Relaxed structures: TaNbS4

In a sheet of TaNbS4, every S atom was replaced by O or Te. Each began in the structure of TaNbS4, and the atoms and the in-plane lattice relaxed within its symmetry.

A sheet of TaNbO4, relaxed in PBEsol (GPAW):
6
Lattice="5.1467 0 0 0 2.9204 0 0 0 15.6018" pbc="T T F"
O 3.473 0 6.628
O 0.866 1.46 6.626
Ta 5.104 0 7.801
Nb 2.516 1.46 7.801
O 3.473 0 8.974
O 0.866 1.46 8.976

A sheet of TaNbTe4, relaxed in PBEsol (GPAW):
6
Lattice="6.3078 0 0 0 3.6117 0 0 0 16.6388" pbc="T T F"
Te 4.201 0 6.444
Te 1.06 1.806 6.536
Ta 6.226 0 8.319
Nb 3.226 1.806 8.319
Te 1.06 1.806 10.103
Te 4.201 0 10.195
